Relaxed structures: Ag3Ga2

Films of Ag3Ga2 were cut with (0001) or (10-11) faces. Each has the bulk's composition, and bare surfaces. The in-plane lattice was held at the bulk's, and all atoms relaxed.

Ag3Ga2 (R-3), relaxed in PBEsol:
{"group": "R-3", "cell": {"a": 7.431, "c": 16.111}, "sites": [["Ag", "3a", 0, 0, 0], ["Ag", "6c", 0, 0, 0.2561], ["Ag", "18f", 0.0228, 0.2393, 0.4013], ["Ga", "18f", 0.0314, 0.2752, 0.8899]]}

The (0001) surface of Ag3Ga2 (R-3), 10.7 Å film, relaxed in r2SCAN:
30
Lattice="7.4914 0 0 -3.7457 6.4878 0 0 0 21.9162" pbc="T T F"
Ga 0.848 2.235 6.59
Ga -2.235 4.636 6.59
Ga 1.386 6.105 6.59
Ag 0 0 7.33
Ag 2.845 0.663 7.32
Ag 5.495 2.132 7.32
Ag 2.897 3.693 7.32
Ag 0 4.325 7.735
Ag 5.845 0.251 9.717
Ag 1.041 1.3 9.717
Ag 3.746 2.163 9.686
Ag 4.351 4.936 9.717
Ga -1.103 3.018 9.841
Ga 1.684 4.024 9.841
Ga -0.581 5.934 9.841
Ga 4.326 0.554 12.075
Ga 2.062 2.464 12.075
Ga 4.849 3.47 12.075
Ag -0.606 1.552 12.2
Ag 0 4.325 12.23
Ag 2.705 5.187 12.2
Ag -2.099 6.237 12.2
Ag 3.746 2.163 14.181
Ag 0 0 14.586
Ag 0.848 2.795 14.596
Ag -1.75 4.356 14.596
Ag 0.901 5.825 14.596
Ga 2.359 0.383 15.327
Ga 5.98 1.852 15.327
Ga 2.897 4.253 15.327

The (0001) surface of Ag3Ga2 (R-3), 10.7 Å film, relaxed in PBEsol:
30
Lattice="7.4309 0 0 -3.7155 6.4353 0 0 0 21.9162" pbc="T T F"
Ga 0.834 2.216 6.648
Ga -2.213 4.605 6.648
Ga 1.379 6.05 6.648
Ag 0 0 7.393
Ag 2.824 0.665 7.359
Ag 5.443 2.113 7.359
Ag 2.879 3.657 7.359
Ag 0 4.29 7.798
Ag 5.79 0.247 9.731
Ag 1.035 1.298 9.731
Ag 3.715 2.145 9.721
Ag 4.322 4.89 9.731
Ga -1.101 2.965 9.844
Ga 1.698 3.999 9.844
Ga -0.597 5.907 9.844
Ga 4.313 0.529 12.072
Ga 2.017 2.436 12.072
Ga 4.817 3.471 12.072
Ag -0.607 1.545 12.185
Ag 0 4.29 12.195
Ag 2.681 5.138 12.185
Ag -2.074 6.188 12.185
Ag 3.715 2.145 14.118
Ag 0 0 14.523
Ag 0.836 2.778 14.558
Ag -1.728 4.322 14.558
Ag 0.891 5.771 14.558
Ga 2.336 0.386 15.268
Ga 5.929 1.83 15.268
Ga 2.881 4.219 15.268

The (10-11) surface of Ag3Ga2 (R-3), 12.0 Å film, relaxed in r2SCAN:
30
Lattice="6.959 -0.0189 0 -2.9095 6.3216 0 0 0 24.0451" pbc="T T F"
Ga 2.372 1.055 6.786
Ga -0.694 4.789 6.793
Ga 4.449 2.679 7.207
Ag 1.69 3.566 7.413
Ag -0.123 1.37 7.558
Ag 4.41 0.127 8.297
Ag 3.971 4.975 8.462
Ag -0.661 3.531 9.24
Ga 1.919 0.23 9.43
Ga 1.842 4.408 9.942
Ag 3.668 2.326 10.037
Ag 6.231 0.808 10.469
Ag -2.017 4.88 11.362
Ga 0.135 3.277 11.711
Ag 1.775 1.164 11.983
Ag 1.098 5.895 12.062
Ga 2.738 3.781 12.334
Ag 4.891 2.178 12.684
Ag 3.601 6.231 13.576
Ag -0.795 4.732 14.008
Ga 1.031 2.65 14.103
Ga 3.863 0.507 14.616
Ag 3.534 3.527 14.805
Ag 5.861 2.064 15.583
Ag 1.373 0.61 15.748
Ag 2.996 5.688 16.487
Ag 1.183 3.493 16.632
Ga -1.575 4.379 16.838
Ga 3.567 2.27 17.252
Ga 0.502 6.003 17.26

The (10-11) surface of Ag3Ga2 (R-3), 12.0 Å film, relaxed in PBEsol:
30
Lattice="6.8736 0 0 -2.8569 6.2518 0 0 0 24.0451" pbc="T T F"
Ga -0.492 4.776 6.72
Ga 2.328 1.078 6.873
Ga 4.391 2.724 7.4
Ag 1.823 3.639 7.368
Ag -0.115 1.582 7.597
Ag 4.109 5.159 8.323
Ag 4.397 0.158 8.358
Ag -0.463 3.784 9.221
Ga 1.97 0.396 9.59
Ga 2.139 4.355 9.899
Ag 3.777 2.281 10.182
Ag 6.287 0.955 10.432
Ag -2.068 4.825 11.271
Ga 0.171 3.268 11.645
Ag 1.139 5.905 11.784
Ag 1.717 1.092 12.261
Ga 2.686 3.729 12.4
Ag 4.925 2.172 12.774
Ag 3.443 6.042 13.613
Ag -0.921 4.716 13.863
Ga 0.718 2.642 14.146
Ga 3.744 0.349 14.455
Ag 3.32 3.213 14.824
Ag 1.317 0.588 15.687
Ag 5.622 1.838 15.722
Ag 2.972 5.415 16.448
Ga -1.535 4.273 16.645
Ag 1.034 3.358 16.677
Ga 0.528 5.919 17.172
Ga 3.349 2.221 17.325
